Crystal record: Ca2Y4Ag3 (Amm2)

This crystal was modelled from Ca2Ag (I4/mcm; itself a constructed crystal) by relaxing it anew from a structure of space group P-62m, then replacing 66.7% of the Ca by Y in an ordered pattern.

r2SCAN: meta-GGA DFT (VASP), gave the structure
HSE06: hybrid DFT (VASP), at the r2SCAN geometry
PBEsol: plane-wave DFT (VASP), relaxed for itself
PET-OMat-S: machine-learned potential, relaxed for itself

Computing times, on virtual CPUs of a shared Intel Xeon server
Method | k-points | One run
r2SCAN (VASP) | 4×4×7 | not given
r2SCAN (GPAW) | 4×4×7 | 14 min on 8 CPUs
PBEsol (VASP) | 4×4×7 | not given
rMS-RPBEl (VASP) | 4×4×7 | not given
r2SCAN+rVV10 (VASP) | 4×4×7 | not given
HSE06 (VASP) | 4×4×6 | not given
PET-OMat-S | n/a | under 1 s on 1 CPU
One run is the wall time to compute the 9-atom cell from scratch, at fixed geometry with those k-points, plus any analysis of its bands, orbitals and charges, which differs between methods. HSE06 (VASP) takes its exact exchange from every second k-point along each axis.

HSE06 tends to make a metal's bands too wide and its moments too large, so a GGA is often nearer to measurement. The density of states is a broadened average over interpolated bands, and can be 20% or more from the value at the Fermi level itself.

Method | Formation energy (eV/atom) | Volume per atom (Å³) | Density of states within 0.4 eV of E_F (states/eV per atom)
r2SCAN | −0.144 | 28.05 | 0.88
HSE06 | n/a | n/a | 0.66
PBEsol | −0.131 | 26.83 | 0.98
PET-OMat-S | −0.135 | 28.32 | n/a

It has no band gap in r2SCAN. It has none in HSE06 either.

At 0 K, PET-OMat-S finds almost no stiffness against one strain. Its r2SCAN energy of mixing from Ca2Ag and Y2Ag in the P-62m structure is +61 meV/atom.

data_Ca2Y4Ag3
_symmetry_space_group_name_H-M 'Amm2'
_symmetry_Int_Tables_number 38
_cell_length_a 5.016
_cell_length_b 13.281
_cell_length_c 7.579
_cell_angle_alpha 90
_cell_angle_beta 90
_cell_angle_gamma 90
loop_
_atom_site_label
_atom_site_fract_x
_atom_site_fract_y
_atom_site_fract_z
Y1 0 0 0.4133
Y2 0 0.2984 0.2919
Y3 0.5 0 0.7367
Ca1 0.5 0.13 0.1319
Ag1 0 0 0.9913
Ag2 0.5 0.3339 0.0057